Relaxed structures: Pd2GeSi

In Pd2GeSi, one Ge atom in 8 was replaced by Ga or Sb. All runs used one cell of 32 atoms, in which the atoms and the lattice relaxed.

Ga substituting for Ge in Pd2GeSi (P4mm), 1 in 8, relaxed in PBEsol (VASP):
{"group": "I4mm", "cell": {"a": 9.606, "c": 10.144}, "sites": [["Ga", "2a", 0, 0, 0.9216], ["Ge", "2a", 0, 0, 0.421], ["Ge", "4b", 0, 0.5, 0.4199], ["Ge", "8c", 0.2488, 0.2488, 0.9205], ["Pd", "2a", 0, 0, 0.1688], ["Pd", "2a", 0, 0, 0.6668], ["Pd", "4b", 0, 0.5, 0.1659], ["Pd", "8c", 0.2491, 0.2491, 0.6674], ["Pd", "8d", 0, 0.2504, 0.3297], ["Pd", "8d", 0, 0.2505, 0.8295], ["Si", "8d", 0, 0.2474, 0.0826], ["Si", "8d", 0, 0.2498, 0.5828]]}

Sb substituting for Ge in Pd2GeSi (P4mm), 1 in 8, relaxed in PBEsol (VASP):
{"group": "I4mm", "cell": {"a": 9.663, "c": 10.233}, "sites": [["Ge", "2a", 0, 0, 0.4198], ["Ge", "4b", 0, 0.5, 0.422], ["Ge", "8c", 0.2486, 0.2486, 0.4198], ["Pd", "2a", 0, 0, 0.1748], ["Pd", "2a", 0, 0, 0.662], ["Pd", "4b", 0, 0.5, 0.1671], ["Pd", "8c", 0.2488, 0.2488, 0.166], ["Pd", "8d", 0, 0.2514, 0.3306], ["Pd", "8d", 0, 0.2564, 0.8267], ["Sb", "2a", 0, 0, 0.9214], ["Si", "8d", 0, 0.2508, 0.5823], ["Si", "8d", 0, 0.2546, 0.0856]]}
